Relaxed structures: WZrS4

One point defect at a time was put into WZrS4: W vacancy; W interstitial. The perfect cell has 24 atoms. Its lattice was held, and the atoms relaxed.

A neutral W vacancy in WZrS4 (P-6m2), 24-atom cell, relaxed in PBE+D3(BJ) (GPAW):
{"group": "P-6m2", "cell": {"a": 6.658, "c": 12.053}, "sites": [["S", "2g", 0, 0, 0.3645], ["S", "2h", "1/3", "2/3", 0.122], ["S", "6n", 0.0002, 0.5001, 0.3646], ["S", "6n", 0.3494, 0.1747, 0.127], ["W", "3j", 0.5089, 0.0179, 0], ["Zr", "1d", "1/3", "2/3", 0.5], ["Zr", "3k", 0.3335, 0.1668, 0.5]]}

A neutral W interstitial in WZrS4 (P-6m2), 24-atom cell, relaxed in PBE+D3(BJ) (GPAW):
25
Lattice="6.6585 0 0 -3.3292 5.7664 0 0 0 12.0532" pbc="T T T"
S 3.54 2.04 1.448
S 0.187 2.037 1.451
S -1.466 4.916 1.464
S 1.869 4.926 1.467
S 1.894 0.915 4.216
S 5.044 0.925 4.298
S 3.587 3.938 4.336
S 0.186 4.039 4.256
Zr 0.155 1.996 5.587
W 3.357 2.001 5.682
Zr 1.887 4.732 6.026
Zr -1.44 4.797 6.085
S 0.143 0.418 7.528
S 3.755 0.486 7.451
S 0.159 3.546 7.633
S 3.586 3.518 7.55
Zr 1.922 1.878 8.322
S 0.211 2.051 10.52
S 3.514 2.051 10.519
S -1.458 4.923 10.474
S 1.862 4.908 10.465
W 5.193 1.045 11.984
W 1.863 1.06 12.016
W 0.207 3.984 12.002
W 3.524 3.987 11.993
